Relaxed structures: HgZnO2

Biaxial strain was applied to HgZnO2 in the (10-10) plane. Positive strain is tensile. Indices refer to the conventional cell of the ordered crystal (R-3m). The atoms and the rest of the lattice relaxed, so that the only stress is the imposed one.

HgZnO2 (R-3m), relaxed in HSE06 (our DFT code):
{"group": "R-3m", "cell": {"a": 3.24, "c": 18.041}, "sites": [["Hg", "3a", 0, 0, 0], ["O", "6c", 0, 0, 0.109], ["Zn", "3b", 0, 0, 0.5]]}

HgZnO2 (R-3m), relaxed in PBEsol (Quantum ESPRESSO):
{"group": "R-3m", "cell": {"a": 3.2, "c": 18.073}, "sites": [["Hg", "3a", 0, 0, 0], ["O", "6c", 0, 0, 0.1097], ["Zn", "3b", 0, 0, 0.5]]}

HgZnO2 (R-3m), -2.4% biaxial strain in the (10-10) plane, other dimensions held, relaxed in HSE06 (our DFT code):
{"group": "C2/m", "cell": {"a": 5.612, "b": 3.162, "c": 6.16, "beta": 107.68}, "sites": [["Hg", "2a", 0, 0, 0], ["O", "4i", 0.1102, 0, 0.3305], ["Zn", "2d", 0, 0.5, 0.5]]}
